Relaxed structures: Ge2Si5C

In Ge2Si5C, one Si atom in 20 (site 3 of 5) was replaced by Ga or In. All runs used one cell of 32 atoms, in which the atoms and the lattice relaxed.

Ge2Si5C (P3m1), relaxed in PBEsol (GPAW):
{"group": "P3m1", "cell": {"a": 3.712, "c": 12.307}, "sites": [["C", "1a", 0, 0, 0.1626], ["Ge", "1b", "1/3", "2/3", 0.1147], ["Ge", "1b", "1/3", "2/3", 0.5844], ["Si", "1a", 0, 0, 0.3189], ["Si", "1b", "1/3", "2/3", 0.3907], ["Si", "1b", "1/3", "2/3", 0.919], ["Si", "1c", "2/3", "1/3", 0.6592], ["Si", "1c", "2/3", "1/3", 0.8506]]}

Ga substituting for Si (site 3 of 5) in Ge2Si5C (P3m1), 1 in 20, relaxed in PBEsol (GPAW):
{"group": "P3m1", "cell": {"a": 7.402, "c": 12.4}, "sites": [["C", "1c", "2/3", "1/3", 0.8357], ["C", "3d", 0.1672, 0.3344, 0.8374], ["Ga", "1a", 0, 0, 0.3313], ["Ge", "1b", "1/3", "2/3", 0.4153], ["Ge", "1b", "1/3", "2/3", 0.887], ["Ge", "3d", 0.3317, 0.1658, 0.4191], ["Ge", "3d", 0.3365, 0.1683, 0.8856], ["Si", "1a", 0, 0, 0.1406], ["Si", "1b", "1/3", "2/3", 0.0824], ["Si", "1b", "1/3", "2/3", 0.6084], ["Si", "1c", "2/3", "1/3", 0.6817], ["Si", "3d", 0.1671, 0.3342, 0.682], ["Si", "3d", 0.3337, 0.1669, 0.6099], ["Si", "3d", 0.3362, 0.1681, 0.0791], ["Si", "3d", 0.5003, 0.0007, 0.151], ["Si", "3d", 0.5015, 0.003, 0.3418]]}

In substituting for Si (site 3 of 5) in Ge2Si5C (P3m1), 1 in 20, relaxed in PBEsol (GPAW):
{"group": "P3m1", "cell": {"a": 7.424, "c": 12.476}, "sites": [["C", "1c", "2/3", "1/3", 0.8348], ["C", "3d", 0.168, 0.3359, 0.838], ["Ge", "1b", "1/3", "2/3", 0.4165], ["Ge", "1b", "1/3", "2/3", 0.8869], ["Ge", "3d", 0.34, 0.17, 0.8841], ["Ge", "3d", 0.3426, 0.1713, 0.424], ["In", "1a", 0, 0, 0.3233], ["Si", "1a", 0, 0, 0.1251], ["Si", "1b", "1/3", "2/3", 0.0825], ["Si", "1b", "1/3", "2/3", 0.6093], ["Si", "1c", "2/3", "1/3", 0.6827], ["Si", "3d", 0.1678, 0.3356, 0.6833], ["Si", "3d", 0.3336, 0.1668, 0.6132], ["Si", "3d", 0.3418, 0.1709, 0.0767], ["Si", "3d", 0.5001, 0.0003, 0.1514], ["Si", "3d", 0.501, 0.0019, 0.3423]]}
